Computed properties of Zr2Pb (I4/mcm)

Zr2Pb was built from Zr2Si (I4/mcm) by replacing Si by Pb.

How was it computed?
We optimised the atoms and lattice with plane-wave r2SCAN in VASP, keeping the symmetry. We then ran the hybrid HSE06 (VASP) on the result. For comparison we relaxed it with PBEsol (Quantum ESPRESSO) and the machine-learned potential PET-OMat-S.

Computing times, on virtual CPUs of a shared Intel Xeon server
Method | k-points | One run
r2SCAN (VASP) | 9×9×9 | not given
r2SCAN (GPAW) | 9×9×9 | 3.2 min on 8 CPUs
PBEsol (Quantum ESPRESSO) | 9×9×9 | not given
revTPSS (VASP) | 9×9×9 | not given
OFR2 (VASP) | 9×9×9 | not given
HSE06 (VASP) | 8×8×8 | not given
PET-OMat-S | n/a | under 1 s on 1 CPU
One run is the wall time to compute the 6-atom cell from scratch, at fixed geometry with those k-points, plus any analysis of its bands, orbitals and charges, which differs between methods. HSE06 (VASP) takes its exact exchange from every second k-point along each axis.

HSE06 tends to make a metal's bands too wide and its moments too large, so a GGA is often nearer to measurement. The density of states is a broadened average over interpolated bands, and can be 20% or more from the value at the Fermi level itself.

Where are the atoms?
The crystal is tetragonal, I4/mcm (No. 140), with a = 6.974 Å, c = 5.875 Å. Its sites are Pb 4a (0, 0, 1/4); Zr 8h (0.148, 0.352, 0).

What does the calculation predict?
Method | Formation energy (eV/atom) | Volume per atom (Å³) | Density of states at E_F (states/eV per atom)
r2SCAN | −0.259 | 23.81 | 0.46
HSE06 | n/a | n/a | 0.29
PBEsol | −0.203 | 23.13 | 0.54
PET-OMat-S | −0.145 | 24.01 | n/a

It has no band gap in r2SCAN, and the states at the Fermi level are mainly Zr d. It has none in HSE06 either.

What is known of its stability?
At 0 K, PET-OMat-S finds it unstable, with imaginary vibration in a supercell of 48 atoms (down to 32i cm⁻¹).